Cubic Mg2Cu6B from first principles

This crystal was derived from Mg2Pt6B (Fm-3m) by replacing Pt by Cu.

Our DFT code relaxed the cell in r2SCAN, with our DFT code's soft PAW datasets, plane waves to 500 eV, Gaussian smearing of 0.1 eV. A copy was also relaxed with the hybrid HSE06 (our DFT code) and PBEsol (our DFT code).

Computing times, on virtual CPUs of a shared AMD EPYC server
Method | k-points | One run
r2SCAN (our DFT code) | 7×7×7 | 20 s on 1 CPU
PBEsol (our DFT code) | 7×7×7 | 18 s on 1 CPU
rSCAN (VASP) | 7×7×7 | not given
HSE06 (our DFT code) | 7×7×7 | 41 s on 8 CPUs
One run is the wall time to compute the 9-atom cell from scratch, at fixed geometry with those k-points, plus any analysis of its bands, orbitals and charges, which differs between methods.

The resistivity is only the part that phonons cause in a perfect, ordered crystal, by the Boltzmann equation with harmonic phonons and no thermal expansion. In tests, half of 74 compounds measured 1.1 to 2 times r2SCAN's value, or 1.2 to 2.1 times PBEsol's, in part from their defects. A quarter measured more, carbides often several times as much, and a few about a third less than was computed. HSE06 tends to make a metal's bands too wide and its moments too large, so a GGA is often nearer to measurement.

Formation energy (eV/atom): r2SCAN gives 0.026, HSE06 gives 0.038, PBEsol gives 0.012
Volume per atom (Å³): r2SCAN gives 12.47, HSE06 gives 12.89, PBEsol gives 12.35
Resistivity from phonons at 300 K (mean over directions), in μΩ cm: r2SCAN gives 26.6, PBEsol gives 22.7
Bulk modulus (GPa): HSE06 gives 103, PBEsol gives 123

It has no band gap in r2SCAN, and the states at the Fermi level are mainly Cu s, Cu d and Cu p. It has none in HSE06 either.

At 0 K, r2SCAN finds no imaginary vibration in a supercell of 72 atoms, though the machine-learned potential PET-MAD-S 1.6 finds almost no stiffness against one strain. In r2SCAN it is unstable against its elements.

data_Mg2Cu6B
_symmetry_space_group_name_H-M 'Fm-3m'
_symmetry_Int_Tables_number 225
_cell_length_a 7.658
_cell_length_b 7.658
_cell_length_c 7.658
_cell_angle_alpha 90
_cell_angle_beta 90
_cell_angle_gamma 90
loop_
_atom_site_label
_atom_site_fract_x
_atom_site_fract_y
_atom_site_fract_z
B1 0 0 0
Mg1 0.25 0.25 0.25
Cu1 0 0 0.2622